Orthorhombic LaCrZnAl3 from first principles

The starting structure is that of LaCoAl4 (Pmma), with Co replaced by Cr, and the Al on one of its sites replaced by Zn.

VASP relaxed the atoms and the lattice in PBE, with PBE PAW potentials (Al, Cr_pv, Zn, La), a 520 eV cutoff, Gaussian smearing of 0.1 eV and 4×6×4 k-points along the computed cell's own vectors. The spins are collinear and spin–orbit coupling is left out, so no moment has an orbital part. An atom's moment is the part within a sphere round it, so the atoms' moments needn't add up to the cell's. In a test, such moments on V to Ni lay typically 0.2 to 0.4 μB from measured ordered moments. In a test, a search of spin orders like the one below ended with antiparallel spins for three in four known antiferromagnets, and with parallel ones for seven in eight ferromagnets.

Computing times, on virtual CPUs of a shared server
Method | k-points | Work | Runs | Total CPU time
PBE (VASP) | 4×6×4 | 1 cell of 12 atoms, relaxed | 7 | 5.1 h
A total includes any relaxation, mostly from another method's geometry, and further runs for band edges, spin states, other properties or references, whose cells and meshes can differ.

The PBE formation energy is against the pure elements, each relaxed by the same method, and has no fitted corrections. In a test on known compounds, such values lay typically 0.05 eV per atom from measured enthalpies, and over 0.18 in one case of ten. It doesn't show whether the crystal is stable against other compounds.

The crystal is orthorhombic, Pmma (No. 51), with a = 7.758 Å, b = 4.206 Å, c = 7.057 Å. These and the sites are of the conventional cell, and the computed one has 12 atoms.

Element | Site | Position | Spin moment in PBE (μB)
Al | 2a | 0, 0, 0 | −0.02
Al | 4j | 0.0629, 1/2, 0.7069 | −0.01
Cr | 2e | 3/4, 0, 0.2143 | 2.20
Zn | 2f | 1/4, 1/2, 0.0443 | 0.00
La | 2e | 1/4, 0, 0.3789 | 0.02

Property | Method and value
Net spin moment of the 12-atom cell | PBE gives 4.57 μB
Formation energy | PBE gives −0.199 eV/atom
Volume | PBE gives 19.19 Å³ per atom

In PBE the state given has parallel spins, and no gap or one of under 0.1 eV. Its spins started with sizes of 3 μB on Cr. The crystal was first relaxed from a start with parallel spins, and two other patterns of signs were then tried at that geometry. The first state is the one given. The nearest other had antiparallel spins that cancel, and lay 39 meV per atom of Cr above it. An order that wasn't tried may lie lower. The relaxation kept the symmetry of the atoms and their starting spins. Any distortions of under 0.02 Å were then averaged out.